Relaxed structures: YScO3

The amount of La in YScO3 was varied, by putting it in place of one Sc atom in cells of 40 and 20 atoms. In each cell the atoms and the lattice relaxed.

YScO3 (Pnma), relaxed in HSE06:
{"group": "Pnma", "cell": {"a": 5.693, "b": 7.917, "c": 5.412}, "sites": [["O", "4c", 0.0579, 0.75, 0.1299], ["O", "8d", 0.1947, 0.5685, 0.6922], ["Sc", "4a", 0, 0, 0], ["Y", "4c", 0.0619, 0.25, 0.4796]]}

YScO3 (Pnma), relaxed in r2SCAN+SOC:
{"group": "Pnma", "cell": {"a": 5.712, "b": 7.91, "c": 5.42}, "sites": [["O", "4c", 0.0568, 0.75, 0.1293], ["O", "8d", 0.1939, 0.5677, 0.691], ["Sc", "4a", 0, 0, 0], ["Y", "4c", 0.0631, 0.25, 0.4803]]}

La substituting for Sc in YScO3 (Pnma), 12.5% La, relaxed in HSE06:
40
Lattice="-5.7511 0.0229 -5.4652 5.7276 -0.0564 -5.4404 0.0548 -8.0954 -0.0245" pbc="T T T"
O 0.441 -2.208 -10.088
O -1.122 -4.592 -9.235
O -1.172 -7.345 -9.127
Y 0.387 -6.003 -8.246
Y -0.348 -2.112 -8.014
O -3.254 -6.079 -7.445
O 2.547 -6.089 -7.437
O 1.124 -3.577 -7.136
O 1.083 -0.615 -7.135
O 3.876 -0.754 -6.594
O -1.721 -3.549 -6.535
O 3.981 -3.53 -6.507
O -1.753 -0.617 -6.506
O -0.29 -6.071 -6.133
Y -3.169 -2.123 -5.602
Y 2.495 -2.108 -5.58
Sc 0.016 -4.064 -5.465
Sc -0.012 -0.017 -5.453
Y -2.464 -6.021 -5.351
Y 3.2 -6.006 -5.329
O 0.321 -2.058 -4.797
O 1.784 -7.512 -4.425
O -3.95 -4.599 -4.423
O 1.752 -4.58 -4.395
O -3.844 -7.374 -4.336
O -1.052 -7.514 -3.795
O -1.093 -4.552 -3.795
O -2.516 -2.04 -3.493
O 3.285 -2.05 -3.486
Y 0.38 -6.017 -2.916
Sc 2.891 -4.076 -2.732
Sc -2.848 -4.036 -2.745
Y -0.356 -2.126 -2.684
Sc -2.876 0.011 -2.733
Sc 2.864 -0.028 -2.72
O 1.203 -0.784 -1.803
O 1.153 -3.536 -1.695
O -0.41 -5.92 -0.842
Sc 0.027 -4.048 -0.012
La 0 0 0

La substituting for Sc in YScO3 (Pnma), 12.5% La, relaxed in PBEsol:
40
Lattice="-5.7407 0.0204 -5.4436 5.7166 -0.0557 -5.4183 0.0528 -8.0394 -0.0259" pbc="T T T"
O 0.437 -2.194 -10.04
O -1.116 -4.56 -9.193
O -1.17 -7.29 -9.091
Y 0.396 -5.96 -8.213
Y -0.358 -2.098 -7.979
O 2.549 -6.052 -7.41
O -3.244 -6.039 -7.417
O 1.115 -3.56 -7.116
O 1.084 -0.612 -7.105
O 3.874 -0.761 -6.569
O -1.724 -3.533 -6.503
O 3.965 -3.514 -6.473
O -1.75 -0.614 -6.48
O -0.282 -6.032 -6.108
Y -3.173 -2.113 -5.58
Y 2.48 -2.096 -5.554
Sc 0.014 -4.037 -5.444
Sc -0.012 -0.018 -5.431
Y -2.452 -5.979 -5.334
Y 3.201 -5.962 -5.308
O 0.311 -2.043 -4.78
O 1.778 -7.46 -4.407
O -3.936 -4.56 -4.415
O 1.753 -4.542 -4.385
O -3.845 -7.314 -4.319
O -1.055 -7.462 -3.782
O -1.086 -4.515 -3.772
O -2.52 -2.023 -3.478
O 3.273 -2.036 -3.471
Y 0.386 -5.977 -2.909
Sc -2.844 -4.009 -2.735
Sc 2.885 -4.048 -2.722
Y -0.367 -2.114 -2.674
Sc -2.87 0.01 -2.722
Sc 2.858 -0.028 -2.709
O 1.199 -0.785 -1.796
O 1.145 -3.515 -1.694
O -0.409 -5.88 -0.848
Sc 0.026 -4.02 -0.013
La 0 0 0

La substituting for Sc in YScO3 (Pnma), 12.5% La, relaxed in r2SCAN:
40
Lattice="-5.7746 0.0236 -5.4761 5.7493 -0.0545 -5.4496 0.0543 -8.0819 -0.0226" pbc="T T T"
O 0.439 -2.205 -10.101
O -1.123 -4.579 -9.245
O -1.173 -7.335 -9.133
Y 0.396 -5.992 -8.254
Y -0.358 -2.106 -8.028
O -3.263 -6.067 -7.463
O 2.564 -6.079 -7.455
O 1.121 -3.578 -7.156
O 1.079 -0.601 -7.157
O 3.881 -0.745 -6.596
O -1.735 -3.55 -6.538
O 3.989 -3.527 -6.509
O -1.767 -0.605 -6.51
O -0.283 -6.061 -6.137
Y -3.189 -2.118 -5.606
Y 2.496 -2.102 -5.58
Sc 0.015 -4.056 -5.474
Sc -0.013 -0.015 -5.463
Y -2.467 -6.01 -5.368
Y 3.218 -5.995 -5.342
O 0.312 -2.052 -4.812
O 1.796 -7.508 -4.438
O -3.852 -7.368 -4.352
O -3.96 -4.586 -4.439
O 1.764 -4.563 -4.41
O -1.05 -7.511 -3.791
O -1.092 -4.535 -3.793
O -2.535 -2.034 -3.493
O 3.292 -2.046 -3.485
Y 0.387 -6.006 -2.92
Sc 2.902 -4.068 -2.736
Sc -2.86 -4.029 -2.749
Y -0.367 -2.12 -2.694
Sc -2.887 0.012 -2.738
Sc 2.875 -0.027 -2.725
O 1.202 -0.778 -1.816
O 1.152 -3.534 -1.703
O -0.41 -5.908 -0.848
Sc 0.027 -4.041 -0.011
La 0 0 0

La substituting for Sc in YScO3 (Pnma), 12.5% La, relaxed in r2SCAN+SOC:
40
Lattice="-5.7739 0.0237 -5.4755 5.7491 -0.0546 -5.4493 0.0544 -8.0815 -0.0226" pbc="T T T"
O 0.44 -2.205 -10.1
O -1.122 -4.579 -9.244
O -1.173 -7.334 -9.132
Y 0.396 -5.992 -8.254
Y -0.358 -2.106 -8.028
O -3.262 -6.067 -7.462
O 2.564 -6.079 -7.455
O 1.121 -3.577 -7.155
O 1.079 -0.601 -7.156
O 3.88 -0.744 -6.595
O -1.734 -3.549 -6.537
O 3.989 -3.527 -6.509
O -1.767 -0.605 -6.509
O -0.283 -6.06 -6.137
Y -3.188 -2.117 -5.606
Y 2.496 -2.102 -5.58
Sc 0.015 -4.056 -5.474
Sc -0.012 -0.015 -5.462
Y -2.467 -6.01 -5.367
Y 3.218 -5.995 -5.342
O 0.313 -2.052 -4.811
O 1.796 -7.508 -4.438
O -3.851 -7.368 -4.352
O -3.959 -4.586 -4.439
O 1.764 -4.563 -4.41
O -1.05 -7.511 -3.791
O -1.092 -4.535 -3.792
O -2.534 -2.033 -3.493
O 3.292 -2.046 -3.485
Y 0.387 -6.006 -2.92
Sc 2.902 -4.068 -2.736
Sc -2.86 -4.029 -2.749
Y -0.366 -2.121 -2.694
Sc -2.887 0.012 -2.738
Sc 2.875 -0.027 -2.725
O 1.202 -0.778 -1.815
O 1.152 -3.534 -1.704
O -0.41 -5.908 -0.847
Sc 0.027 -4.041 -0.011
La 0 0 0

La substituting for Sc in YScO3 (Pnma), 25% La, relaxed in HSE06:
20
Lattice="0.0173 0.0646 5.4666 5.7577 -0.0804 0.0181 -0.1111 8.3743 0.0945" pbc="T T T"
La 0 0 0
Sc -0.056 4.187 0.047
Y 3.178 2.222 0.217
O 0.349 6.109 0.817
O 1.7 3.641 1.132
O 1.816 0.803 1.197
O 4.572 3.642 1.746
O 4.564 0.797 1.834
O 3.228 6.234 1.982
Sc 2.887 -0.008 2.742
Y 0.328 2.29 2.657
Sc 2.832 4.179 2.79
Y 5.336 6.068 2.922
O 2.436 2.125 3.597
O 1.1 7.562 3.745
O 1.092 4.716 3.833
O 3.964 4.717 4.447
O 3.848 7.555 4.382
O 5.315 2.25 4.763
Y 2.486 6.137 5.362

La substituting for Sc in YScO3 (Pnma), 25% La, relaxed in PBEsol:
20
Lattice="0.0182 0.0663 5.4448 5.7451 -0.0777 0.019 -0.1077 8.311 0.0974" pbc="T T T"
La 0 0 0
Sc -0.054 4.156 0.049
Y 3.18 2.209 0.217
O 0.345 6.065 0.82
O 1.706 3.626 1.12
O 1.798 0.812 1.202
O 4.571 3.626 1.75
O 4.547 0.805 1.817
O 3.213 6.195 1.979
Y 0.34 2.276 2.644
Sc 2.882 -0.006 2.732
Sc 2.828 4.15 2.781
Y 5.316 6.024 2.917
O 2.442 2.105 3.582
O 1.109 7.495 3.744
O 1.085 4.674 3.812
O 3.95 4.674 4.441
O 3.858 7.487 4.359
O 5.311 2.234 4.741
Y 2.475 6.091 5.344

La substituting for Sc in YScO3 (Pnma), 25% La, relaxed in r2SCAN:
20
Lattice="0.0184 0.0653 5.4754 5.7789 -0.0803 0.0192 -0.1114 8.3669 0.0957" pbc="T T T"
La 0 0 0
Sc -0.056 4.183 0.048
Y 3.196 2.223 0.214
O 0.344 6.101 0.819
O 1.714 3.649 1.126
O 1.824 0.806 1.198
O 4.582 0.798 1.843
O 4.595 3.648 1.758
O 3.232 6.232 1.992
Sc 2.899 -0.008 2.747
Y 0.338 2.291 2.663
Sc 2.843 4.176 2.795
Y 5.348 6.061 2.928
O 2.454 2.12 3.599
O 1.104 7.554 3.748
O 1.09 4.704 3.832
O 3.862 7.546 4.392
O 3.972 4.703 4.465
O 5.341 2.251 4.771
Y 2.49 6.129 5.377

La substituting for Sc in YScO3 (Pnma), 25% La, relaxed in r2SCAN+SOC:
20
Lattice="0.0184 0.0652 5.4751 5.7784 -0.0803 0.0193 -0.1114 8.366 0.0956" pbc="T T T"
La 0 0 0
Sc -0.056 4.183 0.048
Y 3.196 2.223 0.213
O 0.345 6.101 0.819
O 1.714 3.648 1.125
O 1.824 0.805 1.198
O 4.582 0.798 1.843
O 4.595 3.648 1.758
O 3.232 6.232 1.992
Sc 2.898 -0.008 2.747
Y 0.338 2.29 2.662
Sc 2.843 4.175 2.795
Y 5.347 6.061 2.927
O 2.454 2.119 3.598
O 1.104 7.553 3.747
O 1.09 4.703 3.832
O 3.862 7.546 4.392
O 3.971 4.703 4.465
O 5.341 2.25 4.771
Y 2.489 6.128 5.377
